W3Nb2 (R-3m)

This crystal was modelled from W3Mo2 (R-3m; itself made from W by substitution) by replacing Mo by Nb.

We optimised the atoms and lattice with plane-wave PBEsol, keeping the symmetry. For comparison we relaxed it with the machine-learned potential SevenNet-l3i5.

Computing times, on virtual CPUs of a shared Intel Xeon (Granite Rapids) server
Method | k-points | One run
PBEsol | 10×10×10 | 44 s on 1 CPU
r2SCAN | 10×10×10 | 1.9 min on 1 CPU
SevenNet-l3i5 | n/a | under 1 s on 1 CPU
One run is the wall time to compute the 5-atom cell from scratch, at fixed geometry with those k-points, plus any analysis of its bands, orbitals and charges, which differs between methods.

The plasma energy is the unscreened one, from the bands' slopes on the Fermi surface, which was sampled on a fine grid of its own, and not on the k-mesh. It is not the plasmon's energy, which is shifted by transitions between bands. Among metals that have been measured, Drude fits to optical data mostly come within 10% of such values for simple and noble metals. They are up to about 40% lower for transition metals and their compounds, and lower still for strongly correlated ones. The mean over directions is a root mean square. Spin-orbit coupling can matter with W: in tests on metals with 5d elements, it lowered the plasma energy by 5% typically and 17% at most. The resistivity is only the part that phonons cause in a perfect, ordered crystal, by the Boltzmann equation with harmonic phonons and no thermal expansion. In tests, half of 39 compounds measured 1.2 to 2 times PBEsol's, in part from their defects. A third measured more, carbides often several times as much, and a few somewhat less. Spin-orbit coupling is left out, and can matter with W: in tests with Ta, W, Re, Ir and Pt, leaving it out put the resistivity 4 to 36% low. The mean over directions is the inverse of the mean conductivity, and is near a polycrystal's value.

The crystal is trigonal (R-3m). Its primitive cell in extended XYZ format, in Å:
5
Lattice="2.2584 1.3039 4.6207 -2.2584 1.3039 4.6207 0 -2.6077 4.6207" pbc="T T T"
Nb 0 0 8.335
Nb 0 0 5.527
W 0 0 0
W 0 0 11.13
W 0 0 2.732

Property | Method and value
Formation energy (eV/atom) | PBEsol gives −0.067, SevenNet-l3i5 gives −0.092
Volume per atom (Å³) | PBEsol gives 16.33, SevenNet-l3i5 gives 16.81
Resistivity from phonons at 300 K (mean over directions), in μΩ cm | PBEsol gives 4.91
Drude plasma energy (mean over directions), in eV | PBEsol gives 6.99

It has no band gap in PBEsol, and the states at the Fermi level are mainly W d and Nb d.

At 0 K, PBEsol finds no imaginary vibration in a supercell of 135 atoms.